Relaxed structures: OsSi

One point defect at a time was put into OsSi: Si vacancy; Os vacancy. The perfect cell has 32 atoms. Its lattice was held, and the atoms relaxed.

OsSi (Pm-3m), relaxed in r2SCAN (our DFT code):
{"group": "Pm-3m", "cell": {"a": 2.935}, "sites": [["Os", "1a", 0, 0, 0], ["Si", "1b", 0.5, 0.5, 0.5]]}

OsSi (Pm-3m), relaxed in vdW-DF3-opt2 (Quantum ESPRESSO):
{"group": "Pm-3m", "cell": {"a": 2.952}, "sites": [["Os", "1a", 0, 0, 0], ["Si", "1b", 0.5, 0.5, 0.5]]}

OsSi (Pm-3m), relaxed in TPSS (VASP):
{"group": "Pm-3m", "cell": {"a": 2.944}, "sites": [["Os", "1a", 0, 0, 0], ["Si", "1b", 0.5, 0.5, 0.5]]}

A neutral Si vacancy in OsSi (Pm-3m), 32-atom cell, relaxed in r2SCAN (our DFT code):
{"group": "Fm-3m", "cell": {"a": 11.741}, "sites": [["Os", "32f", 0.1236, 0.1236, 0.1236], ["Os", "32f", 0.1276, 0.1276, 0.3724], ["Si", "4a", 0, 0, 0], ["Si", "8c", 0.25, 0.25, 0.25], ["Si", "24d", 0, 0.25, 0.25], ["Si", "24e", 0, 0, 0.2575]]}

A neutral Si vacancy in OsSi (Pm-3m), 32-atom cell, relaxed in PBEsol (Quantum ESPRESSO):
{"group": "Fm-3m", "cell": {"a": 11.736}, "sites": [["Os", "32f", 0.1237, 0.1237, 0.1237], ["Os", "32f", 0.1274, 0.1274, 0.3726], ["Si", "4a", 0, 0, 0], ["Si", "8c", 0.25, 0.25, 0.25], ["Si", "24d", 0, 0.25, 0.25], ["Si", "24e", 0, 0, 0.2576]]}

A neutral Si vacancy in OsSi (Pm-3m), 32-atom cell, relaxed in vdW-DF3-opt2 (Quantum ESPRESSO):
{"group": "Fm-3m", "cell": {"a": 11.809}, "sites": [["Os", "32f", 0.1237, 0.1237, 0.1237], ["Os", "32f", 0.1275, 0.1275, 0.3725], ["Si", "4a", 0, 0, 0], ["Si", "8c", 0.25, 0.25, 0.25], ["Si", "24d", 0, 0.25, 0.25], ["Si", "24e", 0, 0, 0.2582]]}

A neutral Si vacancy in OsSi (Pm-3m), 32-atom cell, relaxed in TPSS (VASP):
{"group": "Fm-3m", "cell": {"a": 11.777}, "sites": [["Os", "32f", 0.1237, 0.1237, 0.1237], ["Os", "32f", 0.1273, 0.1273, 0.3727], ["Si", "4a", 0, 0, 0], ["Si", "8c", 0.25, 0.25, 0.25], ["Si", "24d", 0, 0.25, 0.25], ["Si", "24e", 0, 0, 0.257]]}

A neutral Os vacancy in OsSi (Pm-3m), 32-atom cell, relaxed in r2SCAN (our DFT code):
{"group": "Fm-3m", "cell": {"a": 11.741}, "sites": [["Os", "4b", 0, 0, 0.5], ["Os", "8c", 0.25, 0.25, 0.25], ["Os", "24d", 0, 0.25, 0.25], ["Os", "24e", 0, 0, 0.2482], ["Si", "32f", 0.1189, 0.1189, 0.1189], ["Si", "32f", 0.1271, 0.1271, 0.3729]]}

A neutral Os vacancy in OsSi (Pm-3m), 32-atom cell, relaxed in PBEsol (Quantum ESPRESSO):
{"group": "Fm-3m", "cell": {"a": 11.736}, "sites": [["Os", "4b", 0, 0, 0.5], ["Os", "8c", 0.25, 0.25, 0.25], ["Os", "24d", 0, 0.25, 0.25], ["Os", "24e", 0, 0, 0.2485], ["Si", "32f", 0.119, 0.119, 0.119], ["Si", "32f", 0.1271, 0.1271, 0.3729]]}

A neutral Os vacancy in OsSi (Pm-3m), 32-atom cell, relaxed in vdW-DF3-opt2 (Quantum ESPRESSO):
{"group": "Fm-3m", "cell": {"a": 11.809}, "sites": [["Os", "4b", 0, 0, 0.5], ["Os", "8c", 0.25, 0.25, 0.25], ["Os", "24d", 0, 0.25, 0.25], ["Os", "24e", 0, 0, 0.2482], ["Si", "32f", 0.119, 0.119, 0.119], ["Si", "32f", 0.1272, 0.1272, 0.3728]]}

A neutral Os vacancy in OsSi (Pm-3m), 32-atom cell, relaxed in TPSS (VASP):
{"group": "Fm-3m", "cell": {"a": 11.777}, "sites": [["Os", "4b", 0, 0, 0.5], ["Os", "8c", 0.25, 0.25, 0.25], ["Os", "24d", 0, 0.25, 0.25], ["Os", "24e", 0, 0, 0.2486], ["Si", "32f", 0.119, 0.119, 0.119], ["Si", "32f", 0.127, 0.127, 0.373]]}
